Crystal record: ZnCdP2O6 (R3)

This crystal was modelled from CdPO3 (R3; itself made from CdBiO3 by substitution) by replacing 50% of the Cd by Zn in an ordered pattern.

PBE+D3(BJ): plane-wave DFT (Quantum ESPRESSO), gave the structure
HSE06@PBE: hybrid DFT (GPAW), at the PBE+D3(BJ) geometry
SevenNet-0+D3(BJ): machine-learned potential, relaxed for itself
mBJ: DFT with a model potential (VASP), at the PBE+D3(BJ) geometry

Computing times, on virtual CPUs of a shared server
Method | k-points | One run
PBE+D3(BJ) (Quantum ESPRESSO) | 6×6×6 | 2.4 min on 4 CPUs
mBJ (VASP) | 6×6×6 | not given
HSE06@PBE (GPAW) | 3×3×3 | not given
SevenNet-0+D3(BJ) | n/a | 1 s on 1 CPU
One run is the wall time to compute the 10-atom cell from scratch, at fixed geometry with those k-points, plus any analysis of its bands, orbitals and charges, which differs between methods.

A machine-learned potential finds that this structure, once disturbed, distorts and gains at least 255 meV per atom. The formation energy's elemental references include orthorhombic P.

data_ZnCdP2O6
_symmetry_space_group_name_H-M 'R3'
_symmetry_Int_Tables_number 146
_cell_length_a 5.473
_cell_length_b 5.473
_cell_length_c 17.298
_cell_angle_alpha 90
_cell_angle_beta 90
_cell_angle_gamma 120
loop_
_atom_site_label
_atom_site_fract_x
_atom_site_fract_y
_atom_site_fract_z
O1 0.1906 0.3131 0.2323
O2 0.4055 0.0793 0.0702
P1 0 0 0.7852
P2 0 0 0.2308
Zn1 0 0 0.6396
Cd1 0 0 0.4358

Zn has 6 O at 2.12 to 2.19 and 1 P at 2.52 Å; Cd has 3 O at 2.16 Å.

At 0 K, SevenNet-0+D3(BJ) finds a vibration that is very soft or unstable.

Property | Method and value
Band gap (eV) | PBE+D3(BJ) gives 1.54, HSE06@PBE gives 2.56, mBJ gives 3.14
Formation energy (eV/atom) | PBE+D3(BJ) gives −1.446, SevenNet-0+D3(BJ) gives −1.516
Volume per atom (Å³) | PBE+D3(BJ) gives 14.96, SevenNet-0+D3(BJ) gives 14.96

In PBE+D3(BJ) the gap is indirect; the valence edge is mainly O p and P p.